Crystal record: ZrW2C2 (Immm)

This crystal was derived from ZrNb2C2 (Immm) by replacing Nb by W.

Method
Our DFT code relaxed the cell in r2SCAN, with our DFT code's soft PAW datasets, plane waves to 500 eV, Gaussian smearing of 0.1 eV. A copy was also relaxed with the hybrid HSE06 (our DFT code), PBEsol (our DFT code) and the machine-learned potential PET-MAD-S 1.6.

Computing times, on virtual CPUs of a shared AMD EPYC server
Method | k-points | One run
r2SCAN (our DFT code) | 12×12×12 | 51 s on 1 CPU
r2SCAN (GPAW) | 12×12×12 | not given
PBEsol (our DFT code) | 12×12×12 | 33 s on 1 CPU
SCAN+rVV10 (VASP) | 12×12×12 | not given
r2SCAN+SOC (our DFT code) | 12×12×12 | 72 s on 2 CPUs
HSE06 (our DFT code) | 10×10×10 | 42 s on 6 CPUs
PET-MAD-S 1.6 | n/a | under 1 s on 1 CPU
One run is the wall time to compute the 5-atom cell from scratch, at fixed geometry with those k-points, plus any analysis of its bands, orbitals and charges, which differs between methods.

The formation energy's elemental references include diamond-cubic C. HSE06 tends to make a metal's bands too wide and its moments too large, so a GGA is often nearer to measurement. The density of states is a broadened average over interpolated bands, and can be 20% or more from the value at the Fermi level itself.

Properties
Property | r2SCAN | HSE06 | PBEsol | PET-MAD-S 1.6
Formation energy (eV/atom) | −0.358 | −0.342 | −0.356 | −0.343
Volume per atom (Å³) | 13.41 | 13.23 | 13.12 | 12.88
Bulk modulus (GPa) | n/a | n/a | 220 | 235
Density of states at E_F (states/eV per atom) | 0.45 | 0.37 | 0.50 | n/a
Shear modulus (GPa) | n/a | n/a | 123 | 114
Debye temperature from elasticity (K) | n/a | n/a | 444 | 429
Highest phonon at Γ (cm⁻¹) | n/a | 702 | 694 | 685

It has no band gap in r2SCAN, and the states at the Fermi level are mainly W d. It has none in HSE06 either.

Stability
At 0 K, PBEsol finds no imaginary vibration at the zone centre.

Structure
The crystal is orthorhombic (Immm). Its primitive cell in extended XYZ format, in Å:
5
Lattice="-3.1382 0 0 0 4.1675 0 1.5691 -2.0837 -5.1258" pbc="T T T"
C 0 2.084 -3.44
C -1.569 0 -1.686
Zr 0 0 0
W -1.569 2.084 -1.997
W 0 0 -3.129